Relaxed structures: Ba3SrTa4Ir4

In Ba3SrTa4Ir4, every Sr atom was replaced by Na, Ca or La. Each began in the structure of Ba3SrTa4Ir4, and the atoms and the lattice relaxed within its symmetry.

Ba3SrTa4Ir4 (I4mm), relaxed in SG4 (VASP):
{"group": "I4mm", "cell": {"a": 6.398, "c": 15.278}, "sites": [["Ba", "2a", 0, 0, 0.5702], ["Ba", "4b", 0, 0.5, 0.4278], ["Ir", "2a", 0, 0, 0.3266], ["Ir", "2a", 0, 0, 0.8303], ["Ir", "4b", 0, 0.5, 0.1699], ["Sr", "2a", 0, 0, 0.0808], ["Ta", "8c", 0.2493, 0.2493, 0.7491]]}

Ba3NaTa4Ir4 (I4mm), relaxed in PBEsol (Quantum ESPRESSO):
{"group": "I4mm", "cell": {"a": 6.358, "c": 15.122}, "sites": [["Ba", "2a", 0, 0, 0.5689], ["Ba", "4b", 0, 0.5, 0.4325], ["Ir", "2a", 0, 0, 0.3278], ["Ir", "2a", 0, 0, 0.8281], ["Ir", "4b", 0, 0.5, 0.1681], ["Na", "2a", 0, 0, 0.0833], ["Ta", "8c", 0.2494, 0.2494, 0.2476]]}

Ba3NaTa4Ir4 (I4mm), relaxed in SG4 (VASP):
{"group": "I4mm", "cell": {"a": 6.356, "c": 15.171}, "sites": [["Ba", "2a", 0, 0, 0.5695], ["Ba", "4b", 0, 0.5, 0.4319], ["Ir", "2a", 0, 0, 0.3284], ["Ir", "2a", 0, 0, 0.8284], ["Ir", "4b", 0, 0.5, 0.1678], ["Na", "2a", 0, 0, 0.0835], ["Ta", "8c", 0.2493, 0.2493, 0.2477]]}

Ba3CaTa4Ir4 (I4mm), relaxed in PBEsol (Quantum ESPRESSO):
{"group": "I4mm", "cell": {"a": 6.378, "c": 15.085}, "sites": [["Ba", "2a", 0, 0, 0.5667], ["Ba", "4b", 0, 0.5, 0.4311], ["Ca", "2a", 0, 0, 0.0889], ["Ir", "2a", 0, 0, 0.3252], ["Ir", "2a", 0, 0, 0.8309], ["Ir", "4b", 0, 0.5, 0.1677], ["Ta", "8c", 0.2491, 0.2491, 0.7477]]}

Ba3CaTa4Ir4 (I4mm), relaxed in SG4 (VASP):
{"group": "I4mm", "cell": {"a": 6.379, "c": 15.118}, "sites": [["Ba", "2a", 0, 0, 0.5673], ["Ba", "4b", 0, 0.5, 0.4305], ["Ca", "2a", 0, 0, 0.0883], ["Ir", "2a", 0, 0, 0.3258], ["Ir", "2a", 0, 0, 0.8312], ["Ir", "4b", 0, 0.5, 0.1675], ["Ta", "8c", 0.2492, 0.2492, 0.7478]]}

Ba3LaTa4Ir4 (I4mm), relaxed in PBEsol (Quantum ESPRESSO):
{"group": "I4mm", "cell": {"a": 6.411, "c": 14.592}, "sites": [["Ba", "2a", 0, 0, 0.5619], ["Ba", "4b", 0, 0.5, 0.4355], ["Ir", "2a", 0, 0, 0.3274], ["Ir", "2a", 0, 0, 0.8344], ["Ir", "4b", 0, 0.5, 0.1672], ["La", "2a", 0, 0, 0.0771], ["Ta", "8c", 0.2491, 0.2491, 0.7484]]}

Ba3LaTa4Ir4 (I4mm), relaxed in SG4 (VASP):
{"group": "I4mm", "cell": {"a": 6.415, "c": 14.551}, "sites": [["Ba", "2a", 0, 0, 0.562], ["Ba", "4b", 0, 0.5, 0.4353], ["Ir", "2a", 0, 0, 0.3281], ["Ir", "2a", 0, 0, 0.8351], ["Ir", "4b", 0, 0.5, 0.1667], ["La", "2a", 0, 0, 0.0768], ["Ta", "8c", 0.249, 0.249, 0.7485]]}

Ba3LaTa4Ir4 (I4mm), held on the lattice of Ba3SrTa4Ir4, relaxed in r2SCAN (VASP):
{"group": "I4mm", "cell": {"a": 6.424, "c": 15.922}, "sites": [["Ba", "2a", 0, 0, 0.5718], ["Ba", "4b", 0, 0.5, 0.4253], ["Ir", "2a", 0, 0, 0.3227], ["Ir", "2a", 0, 0, 0.8271], ["Ir", "4b", 0, 0.5, 0.1707], ["La", "2a", 0, 0, 0.0943], ["Ta", "8c", 0.2491, 0.2491, 0.748]]}

Ba3LaTa4Ir4 (I4mm), held on the lattice of Ba3SrTa4Ir4, relaxed in PBEsol (Quantum ESPRESSO):
{"group": "I4mm", "cell": {"a": 6.399, "c": 15.195}, "sites": [["Ba", "2a", 0, 0, 0.566], ["Ba", "4b", 0, 0.5, 0.431], ["Ir", "2a", 0, 0, 0.3252], ["Ir", "2a", 0, 0, 0.8309], ["Ir", "4b", 0, 0.5, 0.1687], ["La", "2a", 0, 0, 0.0861], ["Ta", "8c", 0.2489, 0.2489, 0.7481]]}

Ba3LaTa4Ir4 (I4mm), held on the lattice of Ba3SrTa4Ir4, relaxed in SG4 (VASP):
{"group": "I4mm", "cell": {"a": 6.398, "c": 15.279}, "sites": [["Ba", "2a", 0, 0, 0.5675], ["Ba", "4b", 0, 0.5, 0.4294], ["Ir", "2a", 0, 0, 0.3254], ["Ir", "2a", 0, 0, 0.8311], ["Ir", "4b", 0, 0.5, 0.1684], ["La", "2a", 0, 0, 0.0877], ["Ta", "8c", 0.2489, 0.2489, 0.7482]]}
